Computed properties of MgTiAuPt (F-43m)

This crystal was modelled from MgTiIrPt (I-4m2) by replacing Ir by Au.

How was it computed?
Structure relaxed by r2SCAN in our DFT code. Relaxed separately: PBEsol (our DFT code).

Computing times, on virtual CPUs of a shared AMD EPYC server
Method | k-points | One run
r2SCAN (our DFT code) | 13×13×13 | 58 s on 1 CPU
PBEsol (our DFT code) | 13×13×13 | 34 s on 1 CPU
OFR2 (VASP) | 13×13×13 | not given
r2SCAN+SOC (our DFT code) | 13×13×13 | 2 min on 2 CPUs
HSE06 (our DFT code) | 11×11×11 | 49 s on 8 CPUs
HISS (our DFT code) | 11×11×11 | 44 s on 8 CPUs
PBEsol+DMFT (w2dynamics) | 14×14×14 | not given
One run is the wall time to compute the 4-atom cell from scratch, at fixed geometry with those k-points, plus any analysis of its bands, orbitals and charges, which differs between methods. DMFT's k-points and times are for primitive cells, which can have fewer atoms, and one run covers its bands and all the iterations of its loop.

The plasma energy is the unscreened one, from the bands' slopes on the Fermi surface, which was sampled on a fine grid of its own, and not on the k-mesh. It is not the plasmon's energy, which is shifted by transitions between bands. Among metals that have been measured, Drude fits to optical data mostly come within 10% of such values for simple and noble metals. They are up to about 40% lower for transition metals and their compounds, and lower still for strongly correlated ones. Spin-orbit coupling can matter with Au and Pt: in tests on metals with 5d elements, it lowered the plasma energy by 5% typically and 17% at most. The product ρλ of resistivity and mean free path follows from the Fermi surface alone, which was sampled on a fine grid of its own, and not on the k-mesh. It assumes one mean free path λ for all electrons, and gives neither ρ nor λ by itself. The smaller it is, the less resistivity a thin film's or wire's surfaces add. As a guide to real films it is rough: among metals that have been measured, fits to resistivity against thickness match it for some, and are larger for most, at times tenfold. Spin-orbit coupling can matter with Au and Pt: in tests on W and Pt, it raised ρλ by 10 to 25%.

Where are the atoms?
Cubic, F-43m (No. 216), with a = 6.396 Å
Mg 4a (0, 0, 0)
Ti 4b (0, 0, 1/2)
Au 4c (1/4, 1/4, 1/4)
Pt 4d (1/4, 1/4, 3/4)

What does the calculation predict?
Method | Formation energy (eV/atom) | Volume per atom (Å³) | Drude plasma energy (mean over directions), in eV | Resistivity times mean free path, ρλ (mean over directions), in 10⁻¹⁶ Ω m²
r2SCAN | −0.703 | 16.35 | 5.03 | 9.7
PBEsol | −0.655 | 16.10 | 4.79 | 9.7

It has no band gap in r2SCAN. It has none in HSE06 or HISS either. Dynamical mean-field theory (PBEsol+DMFT in w2dynamics; U = 3.7 eV and J = 0.57 eV on Ti d) describes the paramagnet at 600 K. Such results depend on U and J. The paramagnet is a Fermi liquid. It has a mass enhancement of 1.2 and no large unscreened d moment.

What is known of its stability?
At 0 K, PBEsol finds an imaginary vibration in a supercell of 256 atoms, which may only come from too few k-points.